Relaxed structures: TaS2

One point defect at a time was put into TaS2: S vacancy; Ta vacancy. The perfect cell has 24 atoms. Its lattice was held, and the atoms relaxed.

A neutral S vacancy in TaS2 (P63/mmc), 24-atom cell, relaxed in PBE+D3(BJ) (VASP):
{"group": "P3m1", "cell": {"a": 6.6, "c": 11.733}, "sites": [["S", "1a", 0, 0, 0.3489], ["S", "1c", "2/3", "1/3", 0.6189], ["S", "1c", "2/3", "1/3", 0.8823], ["S", "3d", 0.0004, 0.5002, 0.3904], ["S", "3d", 0.0041, 0.5021, 0.1154], ["S", "3d", 0.1667, 0.3334, 0.8842], ["S", "3d", 0.1669, 0.3338, 0.6164], ["Ta", "1b", "1/3", "2/3", 0.253], ["Ta", "1b", "1/3", "2/3", 0.7503], ["Ta", "3d", 0.3297, 0.1648, 0.7504], ["Ta", "3d", 0.3676, 0.1838, 0.2533]]}

A neutral Ta vacancy in TaS2 (P63/mmc), 24-atom cell, relaxed in PBE+D3(BJ) (VASP):
{"group": "P-6m2", "cell": {"a": 6.6, "c": 11.733}, "sites": [["S", "2h", "1/3", "2/3", 0.3636], ["S", "2i", "2/3", "1/3", 0.1302], ["S", "6n", 0.1699, 0.3398, 0.1326], ["S", "6n", 0.3348, 0.1674, 0.3673], ["Ta", "1b", 0, 0, 0.5], ["Ta", "3j", 0.0119, 0.5059, 0], ["Ta", "3k", 0.0073, 0.5036, 0.5]]}
